Relaxed structures: FeCl3

In FeCl3, every Fe atom was replaced by Al, V or Mn. Each began in the structure of FeCl3, and the atoms and the lattice relaxed within its symmetry.

AlCl3 (R-3), relaxed in rVV10:
{"group": "R-3", "cell": {"a": 5.979, "c": 17.324}, "sites": [["Al", "6c", 0, 0, 0.3334], ["Cl", "18f", 0.0005, 0.6439, 0.9227]]}

VCl3 (R-3), spin-polarized, not the ground state, relaxed in rVV10:
{"group": "R-3", "cell": {"a": 6.014, "c": 17.155}, "sites": [["Cl", "18f", 0.0005, 0.349, 0.9198], ["V", "6c", 0, 0, 0.3334]]}

MnCl3 (R3), spin-polarized, relaxed in rVV10:
{"group": "R3", "cell": {"a": 6.115, "c": 16.815}, "sites": [["Cl", "9b", 0.0286, 0.3582, 0.4127], ["Cl", "9b", 0.0328, 0.6787, 0.2536], ["Mn", "3a", 0, 0, 0.3346], ["Mn", "3a", 0, 0, 0.6664]]}

AlCl3 (R-3), held on the lattice of FeCl3, relaxed in rVV10:
{"group": "R-3", "cell": {"a": 6.122, "c": 16.907}, "sites": [["Al", "6c", 0, 0, 0.3335], ["Cl", "18f", 0.0008, 0.6384, 0.9217]]}
